Relaxed structures: Mo2SSe3

In a sheet of Mo2SSe3, one Se atom in 18 (site 2 of 3) was replaced by Cl, As or Te. All runs used one cell of 36 atoms, in which the atoms and the in-plane lattice relaxed.

A sheet of Mo2SSe3, relaxed in r2SCAN:
36
Lattice="0 -11.3692 0 9.8529 5.6846 0 0 0 16.4221" pbc="T T F"
Se 0 -9.47 6.531
Se 3.284 -9.47 6.531
Se 0 -3.785 6.531
Se 3.284 -3.785 6.531
Se 6.569 -3.785 6.531
Se 6.569 1.899 6.531
Se 1.642 -6.625 6.568
Se 4.926 -6.625 6.568
Se 8.211 -6.625 6.568
Se 1.642 -0.94 6.568
Se 4.926 -0.94 6.568
Se 8.211 -0.94 6.568
Mo 1.642 -10.398 8.219
Mo 0 -7.592 8.223
Mo 3.284 -7.592 8.223
Mo 1.642 -4.713 8.219
Mo 4.926 -4.713 8.219
Mo 8.211 -4.713 8.219
Mo 0 -1.907 8.223
Mo 3.284 -1.907 8.223
Mo 6.569 -1.907 8.223
Mo 4.926 0.972 8.219
Mo 8.211 0.972 8.219
Mo 6.569 3.777 8.223
S 0 -9.47 9.724
S 3.284 -9.47 9.724
S 0 -3.785 9.724
S 3.284 -3.785 9.724
S 6.569 -3.785 9.724
S 6.569 1.899 9.724
Se 1.642 -6.624 9.892
Se 4.926 -6.624 9.892
Se 8.211 -6.624 9.892
Se 1.642 -0.939 9.892
Se 4.926 -0.939 9.892
Se 8.211 -0.939 9.892

A sheet of Mo2SSe3, relaxed in r2SCAN+D3(BJ):
36
Lattice="0 -11.3194 0 9.8098 5.6597 0 0 0 16.4221" pbc="T T F"
Se 0 -9.429 6.529
Se 3.27 -9.429 6.529
Se 0 -3.769 6.529
Se 3.27 -3.769 6.529
Se 6.54 -3.769 6.529
Se 6.54 1.891 6.529
Se 1.635 -6.596 6.565
Se 4.905 -6.596 6.565
Se 8.175 -6.596 6.565
Se 1.635 -0.936 6.565
Se 4.905 -0.936 6.565
Se 8.175 -0.936 6.565
Mo 1.635 -10.352 8.219
Mo 0 -7.558 8.223
Mo 3.27 -7.558 8.223
Mo 1.635 -4.693 8.219
Mo 4.905 -4.693 8.219
Mo 8.175 -4.693 8.219
Mo 0 -1.898 8.223
Mo 3.27 -1.898 8.223
Mo 6.54 -1.898 8.223
Mo 4.905 0.967 8.219
Mo 8.175 0.967 8.219
Mo 6.54 3.761 8.223
S 0 -9.428 9.727
S 3.27 -9.428 9.727
S 0 -3.769 9.727
S 3.27 -3.769 9.727
S 6.54 -3.769 9.727
S 6.54 1.891 9.727
Se 1.635 -6.595 9.895
Se 4.905 -6.595 9.895
Se 8.175 -6.595 9.895
Se 1.635 -0.935 9.895
Se 4.905 -0.935 9.895
Se 8.175 -0.935 9.895

A sheet of Mo2SSe3, relaxed in HSE06:
36
Lattice="0 -11.2407 0 9.7422 5.6203 0 0 0 16.4221" pbc="T T F"
Se 0 -9.363 6.537
Se 3.247 -9.363 6.537
Se 0 -3.743 6.537
Se 3.247 -3.743 6.537
Se 6.495 -3.743 6.537
Se 6.495 1.878 6.537
Se 1.624 -6.55 6.57
Se 4.871 -6.55 6.57
Se 8.119 -6.55 6.57
Se 1.624 -0.93 6.57
Se 4.871 -0.93 6.57
Se 8.119 -0.93 6.57
Mo 1.624 -10.281 8.219
Mo 0 -7.505 8.223
Mo 3.247 -7.505 8.223
Mo 1.624 -4.661 8.219
Mo 4.871 -4.661 8.219
Mo 8.119 -4.661 8.219
Mo 0 -1.884 8.223
Mo 3.247 -1.884 8.223
Mo 6.495 -1.884 8.223
Mo 4.871 0.959 8.219
Mo 8.119 0.959 8.219
Mo 6.495 3.736 8.223
S 0 -9.363 9.721
S 3.247 -9.363 9.721
S 0 -3.742 9.721
S 3.247 -3.742 9.721
S 6.495 -3.742 9.721
S 6.495 1.878 9.721
Se 1.624 -6.549 9.887
Se 4.871 -6.549 9.887
Se 8.119 -6.549 9.887
Se 1.624 -0.929 9.887
Se 4.871 -0.929 9.887
Se 8.119 -0.929 9.887

A sheet of Mo2SSe3, relaxed in HISS+SOC:
36
Lattice="0 -11.1999 0 9.7069 5.6 0 0 0 16.4221" pbc="T T F"
Se 0 -9.329 6.547
Se 3.236 -9.329 6.547
Se 0 -3.729 6.547
Se 3.236 -3.729 6.547
Se 6.471 -3.729 6.547
Se 6.471 1.871 6.547
Se 1.618 -6.526 6.579
Se 4.853 -6.526 6.579
Se 8.089 -6.526 6.579
Se 1.618 -0.926 6.579
Se 4.853 -0.926 6.579
Se 8.089 -0.926 6.579
Mo 1.618 -10.244 8.218
Mo 0 -7.477 8.222
Mo 3.236 -7.477 8.222
Mo 1.618 -4.644 8.218
Mo 4.853 -4.644 8.218
Mo 8.089 -4.644 8.218
Mo 0 -1.877 8.222
Mo 3.236 -1.877 8.222
Mo 6.471 -1.877 8.222
Mo 4.853 0.956 8.218
Mo 8.089 0.956 8.218
Mo 6.471 3.723 8.222
S 0 -9.328 9.712
S 3.236 -9.328 9.712
S 0 -3.728 9.712
S 3.236 -3.728 9.712
S 6.471 -3.728 9.712
S 6.471 1.871 9.712
Se 1.618 -6.526 9.878
Se 4.853 -6.526 9.878
Se 8.089 -6.526 9.878
Se 1.618 -0.926 9.878
Se 4.853 -0.926 9.878
Se 8.089 -0.926 9.878

Cl substituting for Se (site 2 of 3) in a sheet of Mo2SSe3, 1 in 18, relaxed in r2SCAN:
36
Lattice="0 -11.4028 0 9.8716 5.7014 0 0 0 16.4221" pbc="T T F"
Se 3.292 -9.498 6.529
Se 0.002 -3.795 6.531
Se 3.289 -3.795 6.531
Se 6.572 -3.803 6.531
Se 9.87 -3.796 6.529
Se 6.591 1.898 6.531
Se 4.932 -6.647 6.576
Se 8.225 -6.645 6.57
Se 1.645 -0.928 6.576
Se 4.937 -0.943 6.57
Se 8.23 -0.946 6.576
Cl 1.645 -6.642 6.676
Mo 1.645 -10.406 8.22
Mo 3.305 -7.637 8.231
Mo 1.645 -4.695 8.226
Mo 4.925 -4.726 8.219
Mo 8.226 -4.718 8.21
Mo 0.003 -1.92 8.215
Mo 3.287 -1.92 8.215
Mo 6.585 -1.923 8.215
Mo 9.857 -1.935 8.231
Mo 4.936 0.983 8.21
Mo 8.237 0.976 8.219
Mo 6.577 3.778 8.215
S 0.008 -3.789 9.722
S 3.283 -3.789 9.722
S 6.577 -3.8 9.712
S 9.86 -3.795 9.723
S 3.302 1.907 9.723
S 6.585 1.901 9.712
Se 4.935 -6.652 9.884
Se 1.645 -6.64 9.881
Se 8.225 -6.643 9.875
Se 8.227 -0.951 9.884
Se 1.645 -0.934 9.876
Se 4.937 -0.941 9.875

Cl substituting for Se (site 2 of 3) in a sheet of Mo2SSe3, 1 in 18, relaxed in PBEsol:
36
Lattice="0 -11.2006 0 9.6941 5.6003 0 0 0 16.4221" pbc="T T F"
Se 3.233 -9.329 6.507
Se 0 -3.728 6.516
Se 3.231 -3.728 6.516
Se 6.454 -3.736 6.519
Se 9.692 -3.729 6.507
Se 6.471 1.865 6.519
Se 4.845 -6.53 6.555
Se 8.078 -6.526 6.551
Se 1.616 -0.908 6.562
Se 4.847 -0.925 6.551
Se 8.081 -0.929 6.555
Cl 1.616 -6.529 6.665
Mo 1.616 -10.214 8.221
Mo 3.241 -7.502 8.229
Mo 1.616 -4.62 8.229
Mo 4.835 -4.646 8.221
Mo 8.084 -4.632 8.212
Mo 0.004 -1.889 8.217
Mo 3.227 -1.889 8.217
Mo 6.471 -1.886 8.216
Mo 9.684 -1.902 8.229
Mo 4.841 0.968 8.212
Mo 8.091 0.954 8.221
Mo 6.454 3.714 8.216
S 3.241 -9.326 9.741
S 0.009 -3.725 9.737
S 3.222 -3.725 9.737
S 6.462 -3.732 9.726
S 9.684 -3.725 9.741
S 6.463 1.868 9.726
Se 1.616 -6.523 9.902
Se 4.843 -6.534 9.899
Se 8.078 -6.522 9.889
Se 1.616 -0.914 9.889
Se 4.847 -0.922 9.889
Se 8.082 -0.934 9.899

Cl substituting for Se (site 2 of 3) in a sheet of Mo2SSe3, 1 in 18, relaxed in r2SCAN+D3(BJ):
36
Lattice="0 -11.3497 0 9.8247 5.6748 0 0 0 16.4221" pbc="T T F"
Se 3.276 -9.454 6.524
Se 0.001 -3.777 6.527
Se 3.274 -3.777 6.527
Se 6.541 -3.785 6.528
Se 9.823 -3.779 6.524
Se 6.559 1.89 6.528
Se 4.908 -6.616 6.571
Se 8.186 -6.614 6.565
Se 1.637 -0.924 6.572
Se 4.914 -0.939 6.565
Se 8.191 -0.941 6.571
Cl 1.637 -6.611 6.67
Mo 1.637 -10.358 8.22
Mo 3.289 -7.602 8.232
Mo 1.637 -4.673 8.227
Mo 4.902 -4.704 8.219
Mo 8.188 -4.696 8.21
Mo 0.004 -1.912 8.216
Mo 3.271 -1.912 8.216
Mo 6.555 -1.914 8.215
Mo 9.811 -1.928 8.232
Mo 4.912 0.979 8.21
Mo 8.198 0.971 8.219
Mo 6.544 3.761 8.215
S 0.007 -3.772 9.726
S 3.267 -3.772 9.726
S 6.547 -3.782 9.716
S 9.813 -3.777 9.728
S 3.286 1.898 9.728
S 6.553 1.892 9.716
Se 1.637 -6.608 9.885
Se 4.911 -6.621 9.888
Se 8.187 -6.611 9.878
Se 1.637 -0.929 9.88
Se 4.913 -0.937 9.878
Se 8.188 -0.946 9.888

Cl substituting for Se (site 2 of 3) in a sheet of Mo2SSe3, 1 in 18, relaxed in HSE06:
36
Lattice="0 -11.2785 0 9.7594 5.6392 0 0 0 16.4221" pbc="T T F"
Se 6.495 -3.762 6.539
Se 9.756 -3.757 6.535
Se 3.255 -3.749 6.526
Se 3.257 1.882 6.535
Se 6.517 1.878 6.539
Se 9.757 1.89 6.526
Se 4.873 -6.578 6.58
Se 8.129 -6.574 6.572
Se 1.627 -0.917 6.577
Se 4.883 -0.935 6.572
Se 8.139 -0.939 6.58
Cl 1.627 -6.555 6.691
Mo 1.627 -10.295 8.218
Mo 3.26 -7.555 8.233
Mo 4.859 -4.673 8.218
Mo 8.133 -4.67 8.211
Mo 1.627 -4.636 8.217
Mo 0.005 -1.903 8.214
Mo 3.248 -1.903 8.214
Mo 6.51 -1.902 8.216
Mo 9.753 -1.915 8.233
Mo 4.879 0.969 8.211
Mo 8.153 0.966 8.218
Mo 6.503 3.738 8.216
S 6.499 -3.759 9.709
S 9.749 -3.756 9.719
S 0.011 -3.747 9.723
S 3.242 -3.747 9.723
S 3.264 1.883 9.719
S 6.514 1.88 9.709
Se 1.627 -6.558 9.88
Se 4.876 -6.581 9.878
Se 8.132 -6.573 9.871
Se 1.627 -0.924 9.87
Se 4.881 -0.933 9.871
Se 8.136 -0.942 9.878

As substituting for Se (site 2 of 3) in a sheet of Mo2SSe3, 1 in 18, relaxed in r2SCAN:
36
Lattice="0 -11.3585 0 9.8447 5.6793 0 0 0 16.4221" pbc="T T F"
Se 0.011 -9.441 6.53
Se 3.271 -9.441 6.53
As 1.641 -6.619 6.516
Se 0.01 -3.8 6.53
Se 3.271 -3.8 6.53
Se 6.566 -3.781 6.526
Se 6.56 1.899 6.526
Se 4.902 -6.619 6.57
Se 8.204 -6.618 6.562
Se 1.641 -0.942 6.567
Se 4.922 -0.939 6.562
Se 8.224 -0.94 6.57
Mo 1.641 -10.386 8.218
Mo 0.016 -7.578 8.24
Mo 3.266 -7.578 8.24
Mo 1.641 -4.725 8.233
Mo 4.925 -4.705 8.217
Mo 8.209 -4.705 8.215
Mo 3.284 -1.912 8.221
Mo 6.565 -1.905 8.221
Mo 4.917 0.974 8.215
Mo 8.201 0.974 8.217
Mo 6.561 3.775 8.221
Mo 9.842 3.767 8.221
S 0.004 -9.469 9.732
S 3.29 -3.783 9.73
S 6.568 -3.78 9.723
S 3.278 1.89 9.732
S 6.559 1.899 9.723
S 9.836 1.897 9.73
Se 1.641 -6.616 9.915
Se 4.928 -6.611 9.897
Se 8.204 -6.617 9.889
Se 1.641 -0.943 9.887
Se 4.922 -0.937 9.889
Se 8.198 -0.932 9.897

As substituting for Se (site 2 of 3) in a sheet of Mo2SSe3, 1 in 18, relaxed in PBEsol:
36
Lattice="0 -11.1856 0 9.6961 5.5928 0 0 0 16.4221" pbc="T T F"
Se 0.011 -9.295 6.524
Se 3.221 -9.295 6.524
As 1.616 -6.518 6.49
Se 8.081 -6.517 6.55
Se 0.013 -3.745 6.524
Se 3.219 -3.745 6.524
Se 6.463 -3.725 6.521
Se 4.847 -0.925 6.55
Se 6.465 1.868 6.521
Se 4.825 -6.52 6.559
Se 1.616 -0.924 6.556
Se 8.103 -0.927 6.559
Mo 1.616 -10.225 8.222
Mo 0.018 -7.458 8.241
Mo 3.214 -7.458 8.241
Mo 1.616 -4.658 8.238
Mo 4.846 -4.639 8.22
Mo 8.085 -4.636 8.216
Mo 3.234 -1.881 8.22
Mo 6.466 -1.873 8.22
Mo 4.843 0.957 8.216
Mo 8.082 0.954 8.22
Mo 6.462 3.72 8.22
Mo 9.694 3.711 8.22
S 0 -9.323 9.74
S 3.237 -3.723 9.739
S 6.466 -3.723 9.728
S 3.232 1.863 9.74
S 6.462 1.869 9.728
S 9.691 1.87 9.739
Se 1.616 -6.515 9.928
Se 4.854 -6.514 9.907
Se 8.081 -6.516 9.897
Se 1.616 -0.927 9.895
Se 4.847 -0.923 9.897
Se 8.074 -0.921 9.907

As substituting for Se (site 2 of 3) in a sheet of Mo2SSe3, 1 in 18, relaxed in r2SCAN+D3(BJ):
36
Lattice="0 -11.309 0 9.8021 5.6545 0 0 0 16.4221" pbc="T T F"
Se 0.011 -9.4 6.528
Se 3.257 -9.4 6.528
As 1.634 -6.59 6.511
Se 0.011 -3.784 6.528
Se 3.257 -3.784 6.528
Se 6.537 -3.764 6.524
Se 6.532 1.89 6.524
Se 4.88 -6.591 6.567
Se 8.169 -6.589 6.558
Se 1.634 -0.937 6.564
Se 4.901 -0.935 6.558
Se 8.189 -0.936 6.567
Mo 1.634 -10.341 8.219
Mo 0.016 -7.543 8.24
Mo 3.251 -7.543 8.24
Mo 1.634 -4.706 8.234
Mo 4.903 -4.686 8.217
Mo 8.174 -4.685 8.215
Mo 3.27 -1.903 8.22
Mo 6.537 -1.895 8.221
Mo 4.896 0.969 8.215
Mo 8.166 0.969 8.217
Mo 6.533 3.759 8.221
Mo 9.799 3.752 8.22
S 0.003 -9.427 9.735
S 3.276 -3.766 9.733
S 6.539 -3.764 9.725
S 3.264 1.882 9.735
S 6.531 1.891 9.725
S 9.794 1.889 9.733
Se 1.634 -6.587 9.919
Se 4.907 -6.583 9.9
Se 8.169 -6.588 9.892
Se 1.634 -0.939 9.89
Se 4.901 -0.933 9.892
Se 8.163 -0.928 9.9

As substituting for Se (site 2 of 3) in a sheet of Mo2SSe3, 1 in 18, relaxed in HSE06:
36
Lattice="0 -11.2334 0 9.7381 5.6167 0 0 0 16.4221" pbc="T T F"
Se 0.01 -9.336 6.536
Se 3.236 -9.336 6.536
As 1.623 -6.546 6.514
Se 0.011 -3.76 6.537
Se 3.235 -3.76 6.537
Se 6.494 -3.739 6.533
Se 6.49 1.878 6.533
Se 4.848 -6.547 6.573
Se 8.116 -6.546 6.564
Se 1.623 -0.93 6.57
Se 4.868 -0.929 6.564
Se 8.136 -0.93 6.573
Mo 1.623 -10.27 8.219
Mo 0.014 -7.494 8.241
Mo 3.232 -7.494 8.241
Mo 1.623 -4.672 8.236
Mo 4.872 -4.656 8.217
Mo 8.12 -4.655 8.214
Mo 3.248 -1.89 8.22
Mo 6.494 -1.881 8.22
Mo 4.864 0.962 8.214
Mo 8.112 0.961 8.217
Mo 6.49 3.735 8.22
Mo 9.736 3.727 8.22
S 0.002 -9.365 9.729
S 3.256 -3.74 9.728
S 6.496 -3.738 9.718
S 3.244 1.868 9.729
S 6.488 1.879 9.718
S 9.728 1.876 9.728
Se 1.623 -6.543 9.911
Se 4.876 -6.539 9.893
Se 8.116 -6.544 9.883
Se 1.623 -0.931 9.881
Se 4.868 -0.928 9.883
Se 8.108 -0.922 9.893

Te substituting for Se (site 2 of 3) in a sheet of Mo2SSe3, 1 in 18, relaxed in r2SCAN:
36
Lattice="0 -11.4012 0 9.8795 5.7006 0 0 0 16.4221" pbc="T T F"
Te 1.647 -6.643 6.321
Se 3.311 -3.77 6.537
Se 6.59 -3.794 6.549
Se 9.866 -3.825 6.537
Se 3.306 1.876 6.537
Se 6.583 1.907 6.549
Se 9.861 1.93 6.537
Se 4.97 -6.64 6.575
Se 8.232 -6.643 6.589
Se 1.647 -0.947 6.586
Se 4.94 -0.943 6.589
Se 8.203 -0.94 6.575
Mo 1.647 -10.43 8.225
Mo 3.318 -7.628 8.208
Mo 1.647 -4.696 8.204
Mo 4.943 -4.724 8.225
Mo 8.229 -4.731 8.237
Mo 3.296 -1.907 8.241
Mo 6.581 -1.914 8.242
Mo 9.854 -1.928 8.208
Mo 4.944 0.97 8.237
Mo 8.23 0.977 8.225
Mo 6.592 3.787 8.242
Mo 9.877 3.794 8.241
S 0.001 -9.495 9.726
S 3.292 -9.495 9.726
S 0.001 -3.798 9.726
S 3.292 -3.798 9.726
S 6.582 -3.798 9.737
S 6.591 1.902 9.737
Se 1.647 -6.642 9.832
Se 4.936 -6.642 9.894
Se 8.233 -6.643 9.911
Se 1.647 -0.937 9.905
Se 4.94 -0.942 9.911
Se 8.237 -0.942 9.894

Te substituting for Se (site 2 of 3) in a sheet of Mo2SSe3, 1 in 18, relaxed in PBEsol:
36
Lattice="0 -11.2283 0 9.7307 5.6142 0 0 0 16.4221" pbc="T T F"
Te 1.622 -6.542 6.313
Se 9.718 -3.766 6.53
Se 3.261 -3.715 6.529
Se 6.491 -3.737 6.541
Se 3.256 1.848 6.53
Se 6.483 1.878 6.541
Se 9.714 1.899 6.529
Se 4.894 -6.54 6.564
Se 8.108 -6.542 6.578
Se 1.622 -0.932 6.574
Se 4.866 -0.928 6.578
Se 8.081 -0.926 6.564
Mo 1.622 -10.273 8.226
Mo 3.266 -7.51 8.21
Mo 4.868 -4.654 8.226
Mo 8.105 -4.66 8.239
Mo 1.622 -4.629 8.208
Mo 3.245 -1.877 8.24
Mo 6.482 -1.884 8.241
Mo 9.708 -1.896 8.21
Mo 4.869 0.955 8.239
Mo 8.107 0.96 8.226
Mo 6.492 3.73 8.241
Mo 9.729 3.737 8.24
S 0.002 -9.35 9.733
S 3.242 -9.35 9.733
S 0.002 -3.741 9.733
S 3.242 -3.741 9.733
S 6.482 -3.741 9.744
S 6.492 1.873 9.744
Se 1.622 -6.541 9.847
Se 4.86 -6.542 9.902
Se 8.109 -6.542 9.919
Se 1.622 -0.922 9.913
Se 4.865 -0.927 9.919
Se 8.114 -0.928 9.902

Te substituting for Se (site 2 of 3) in a sheet of Mo2SSe3, 1 in 18, relaxed in r2SCAN+D3(BJ):
36
Lattice="0 -11.3503 0 9.8356 5.6751 0 0 0 16.4221" pbc="T T F"
Te 1.639 -6.614 6.317
Se 3.297 -3.754 6.534
Se 6.561 -3.777 6.546
Se 9.823 -3.808 6.534
Se 3.291 1.868 6.534
Se 6.553 1.898 6.546
Se 9.818 1.921 6.534
Se 4.948 -6.611 6.572
Se 8.196 -6.614 6.585
Se 1.639 -0.942 6.582
Se 4.918 -0.938 6.585
Se 8.166 -0.936 6.572
Mo 1.639 -10.384 8.225
Mo 3.303 -7.593 8.208
Mo 1.639 -4.677 8.204
Mo 4.921 -4.703 8.226
Mo 8.192 -4.71 8.237
Mo 3.281 -1.898 8.241
Mo 6.552 -1.905 8.241
Mo 9.812 -1.918 8.208
Mo 4.922 0.965 8.237
Mo 8.193 0.972 8.226
Mo 6.562 3.77 8.241
Mo 9.833 3.777 8.241
S 0.002 -9.452 9.729
S 3.277 -9.452 9.729
S 0.001 -3.781 9.729
S 3.277 -3.781 9.729
S 6.553 -3.782 9.74
S 6.561 1.894 9.74
Se 1.639 -6.612 9.837
Se 4.913 -6.613 9.897
Se 8.196 -6.613 9.914
Se 1.639 -0.933 9.908
Se 4.918 -0.938 9.914
Se 8.201 -0.938 9.897

Te substituting for Se (site 2 of 3) in a sheet of Mo2SSe3, 1 in 18, relaxed in HSE06:
36
Lattice="0 -11.2713 0 9.768 5.6357 0 0 0 16.4221" pbc="T T F"
Te 1.628 -6.568 6.329
Se 9.755 -3.781 6.543
Se 3.273 -3.728 6.542
Se 3.269 1.855 6.543
Se 9.751 1.908 6.542
Se 4.914 -6.565 6.577
Se 8.14 -6.568 6.59
Se 6.515 -3.751 6.554
Se 1.628 -0.935 6.588
Se 4.884 -0.932 6.59
Se 8.11 -0.93 6.577
Se 6.509 1.885 6.554
Mo 1.628 -10.312 8.225
Mo 3.28 -7.54 8.209
Mo 4.886 -4.672 8.225
Mo 8.136 -4.678 8.236
Mo 1.628 -4.645 8.205
Mo 3.258 -1.884 8.24
Mo 6.506 -1.891 8.24
Mo 9.744 -1.904 8.209
Mo 4.888 0.957 8.236
Mo 8.138 0.964 8.225
Mo 6.518 3.745 8.24
Mo 9.766 3.752 8.24
S 0.001 -9.386 9.723
S 3.255 -9.386 9.723
S 0.002 -3.754 9.723
S 3.254 -3.754 9.723
S 6.507 -3.755 9.733
S 6.517 1.88 9.733
Se 1.628 -6.567 9.832
Se 4.88 -6.567 9.89
Se 8.14 -6.567 9.906
Se 1.628 -0.926 9.9
Se 4.884 -0.931 9.906
Se 8.144 -0.932 9.89

Te substituting for Se (site 2 of 3) in a sheet of Mo2SSe3, 1 in 18, relaxed in HISS+SOC:
36
Lattice="0 -11.2324 0 9.7335 5.6162 0 0 0 16.4221" pbc="T T F"
Te 1.622 -6.545 6.341
Se 4.897 -6.543 6.586
Se 8.111 -6.545 6.599
Se 9.72 -3.768 6.553
Se 3.262 -3.714 6.553
Se 6.492 -3.738 6.564
Se 1.622 -0.932 6.597
Se 4.867 -0.929 6.599
Se 8.081 -0.927 6.586
Se 3.258 1.849 6.553
Se 6.486 1.878 6.564
Se 9.716 1.902 6.553
Mo 1.622 -10.277 8.225
Mo 3.269 -7.514 8.209
Mo 4.869 -4.656 8.225
Mo 8.107 -4.663 8.235
Mo 1.622 -4.628 8.204
Mo 3.247 -1.877 8.239
Mo 6.483 -1.884 8.24
Mo 9.709 -1.898 8.209
Mo 4.871 0.954 8.235
Mo 8.109 0.96 8.225
Mo 6.495 3.732 8.24
Mo 9.731 3.739 8.239
S 0.001 -9.354 9.714
S 3.244 -9.354 9.714
S 0.001 -3.74 9.714
S 3.243 -3.74 9.714
S 6.484 -3.742 9.724
S 6.494 1.874 9.724
Se 1.622 -6.544 9.822
Se 4.863 -6.545 9.879
Se 8.111 -6.545 9.896
Se 1.622 -0.923 9.889
Se 4.867 -0.929 9.896
Se 8.115 -0.929 9.879
